Monoclinic Sc3YAl2N6 from first principles

This crystal was built from ScAlN2 (P4/mmm; itself made from ScN by substitution) by replacing 33.3% of the Al by Ga in an ordered pattern, then replacing Ga by Y.

How was it computed?
Structure relaxed by PBEsol in our DFT code. Also run on that structure: the hybrid HSE06 (VASP). Relaxed separately: the machine-learned potential MACE-MPA-0.

Computing times, on virtual CPUs of a shared Intel Xeon (Granite Rapids) server
Method | k-points | One run
PBEsol (our DFT code) | 6×6×4 | 54 s on 1 CPU
r2SCAN (our DFT code) | 6×6×4 | 32 s on 1 CPU
HSE06 (VASP) | 3×3×2 | not given
MACE-MPA-0 | n/a | under 1 s on 1 CPU
One run is the wall time to compute the 12-atom cell from scratch, at fixed geometry with those k-points, plus any analysis of its bands, orbitals and charges, which differs between methods.

A machine-learned potential finds that this structure, once disturbed, distorts and gains at least 20 meV per atom.

What does the calculation predict?
Property | Method and value
Band gap (eV) | PBEsol gives 0.40, HSE06 gives 1.51
Formation energy (eV/atom) | PBEsol gives −1.626, MACE-MPA-0 gives −1.520
Volume per atom (Å³) | PBEsol gives 10.91, MACE-MPA-0 gives 11.22
Bulk modulus (GPa) | PBEsol gives 203

In PBEsol the gap is direct; the valence edge is mainly N p; the conduction edge is mainly Sc d.

What is known of its stability?
At 0 K, PBEsol finds it unstable, with imaginary vibration at the zone centre (down to 194i cm⁻¹).

Where are the atoms?
The crystal is monoclinic (C2/m). Its primitive cell in POSCAR format:
Sc3YAl2N6
1.0
3.1736 -3.1736 0
-3.1402 0.0333 -4.4131
3.1164 3.1164 -4.4198
N Y Al Sc
6 1 2 3
Direct
0.8434 0.6868 0.8125
0.1667 0.3333 0.1667
0.4899 0.9799 0.5209
0.8431 0.6863 0.3431
0.1667 0.3333 0.6667
0.4902 0.9804 0.9902
0.6667 0.3333 0.1667
0.9919 0.9837 0.5081
0.3415 0.6829 0.8252
0.0016 0.0031 0.9922
0.3318 0.6635 0.3412
0.6667 0.3333 0.6667